Computed properties of ScNbIr6B (F-43m)

The starting structure is that of Zr2Ir6B (Fm-3m), with Zr replaced by equal parts of Sc and Nb in one ordered arrangement.

How was it computed?
We optimised the atoms and lattice with plane-wave PBE in VASP, keeping the symmetry. For comparison we relaxed it with the machine-learned potential MACE-MPA-0.

Computing times, on virtual CPUs of a shared server
Method | k-points | One run
PBE (VASP) | 8×8×8 | 2.5 min on 1 CPU
MACE-MPA-0 | n/a | under 1 s on 1 CPU
One run is the wall time to compute the 9-atom cell from scratch, at fixed geometry with those k-points, plus any analysis of its bands, orbitals and charges, which differs between methods.

The density of states is a broadened average over interpolated bands, and can be 20% or more from the value at the Fermi level itself.

Where are the atoms?
The crystal is cubic (F-43m). Its primitive cell in JSON:
{"lattice_angstrom": [[4.0194, -4.0194, 0.0], [4.0194, 0.0, 4.0194], [0.0, -4.0194, 4.0194]], "species": ["B", "Sc", "Nb", "Ir", "Ir", "Ir", "Ir", "Ir", "Ir"], "fractional": [[0.0, 0.0, 0.0], [0.75, 0.75, 0.75], [0.25, 0.25, 0.25], [0.7411, 0.2589, 0.7411], [0.7411, 0.2589, 0.2589], [0.2589, 0.2589, 0.7411], [0.2589, 0.7411, 0.2589], [0.2589, 0.7411, 0.7411], [0.7411, 0.7411, 0.2589]]}

What does the calculation predict?
Property | Method and value
Formation energy (eV/atom) | PBE gives −0.677, MACE-MPA-0 gives −0.665
Volume per atom (Å³) | PBE gives 14.43, MACE-MPA-0 gives 14.38
Bulk modulus (GPa) | MACE-MPA-0 gives 299
Density of states at E_F (states/eV per atom) | PBE gives 0.40

It has no band gap in PBE, and the states at the Fermi level are mainly Ir d.

What is known of its stability?
At 0 K, MACE-MPA-0 finds no imaginary vibration in a supercell of 72 atoms.